Crystal record: Mn2Fe2PdNi (P2/m)

The starting structure is that of Fe2Ni (P-3m1), with half of the Ni replaced by Pd and half of the Fe replaced by Mn in one ordered arrangement.

Method
r2SCAN: meta-GGA DFT (our DFT code), gave the structure
HSE06: hybrid DFT (our DFT code), relaxed for itself
PBEsol+SOC: plane-wave DFT (VASP), at the r2SCAN geometry

Computing times, on virtual CPUs of a shared AMD EPYC server
Method | k-points | One run
r2SCAN (our DFT code) | 9×15×6 | 2.7 min on 2 CPUs
PBEsol+SOC (VASP) | 9×15×6 | not given
r2SCAN (our DFT code, second run) | 9×15×6 | 1.7 min on 2 CPUs
HSE06 (our DFT code) | 7×12×5 | 1.8 min on 8 CPUs
PBEsol+DMFT (w2dynamics) | 14×8×6 | not given
One run is the wall time to compute the 6-atom cell from scratch, at fixed geometry with those k-points, plus any analysis of its bands, orbitals and charges, which differs between methods. DMFT's k-points and times are for primitive cells, which can have fewer atoms, and one run covers its bands and all the iterations of its loop.

r2SCAN tends to overstate a metal's moments. The formation energy's elemental references include antiferromagnetic fcc Mn. HSE06 tends to make a metal's bands too wide and its moments too large, so a GGA is often nearer to measurement. The density of states is a broadened average over interpolated bands, and can be 20% or more from the value at the Fermi level itself. Bulk Mn2Fe2PdNi was computed with parallel spins. At its relaxed geometry under PBEsol, one antiparallel start ends within 15 meV per magnetic atom, so the true order is left open. That test may not hold for r2SCAN, which finds much larger moments.

Structure
data_Mn2Fe2PdNi
_symmetry_space_group_name_H-M 'P2/m'
_symmetry_Int_Tables_number 10
_cell_length_a 4.642
_cell_length_b 2.703
_cell_length_c 6.317
_cell_angle_alpha 90
_cell_angle_beta 90.62
_cell_angle_gamma 90
loop_
_atom_site_label
_atom_site_fract_x
_atom_site_fract_y
_atom_site_fract_z
Mn1 0.1571 0.5 0.3238
Fe1 0.3318 0 0.6575
Ni1 0 0 0
Pd1 0.5 0.5 0

Properties
Property | r2SCAN | HSE06 | PBEsol+SOC
Formation energy (eV/atom) | −0.013 | −0.114 | n/a
Spin moment per atom (μB) | 2.39 | 2.64 | 2.22
Volume per atom (Å³) | 13.21 | 14.15 | n/a
Density of states at E_F (states/eV per atom) | 0.69 | 0.34 | 1.00

It has no band gap in r2SCAN. It has none in HSE06 either. LDA in the program VASP disagrees on the spin moment per atom, giving 0.02 μB. OptPBE-vdW in the program VASP disagrees on the formation energy, giving 0.141 eV/atom. Dynamical mean-field theory (PBEsol+DMFT in w2dynamics; U = 6.6 eV and J = 0.82 eV on Fe d; U = 6 eV and J = 0.76 eV on Mn d; U = 8.5 eV and J = 0.93 eV on Ni d; U = 5.1 eV and J = 0.7 eV on Pd d) describes the paramagnet at 600 K. Such results depend on U and J. The paramagnet is a bad metal, in which d electrons of Mn scatter too strongly to form quasiparticles, so it has no mass enhancement. It has unscreened d moments of up to 3.5 μB.

Stability
At 0 K, r2SCAN finds no imaginary vibration at the zone centre.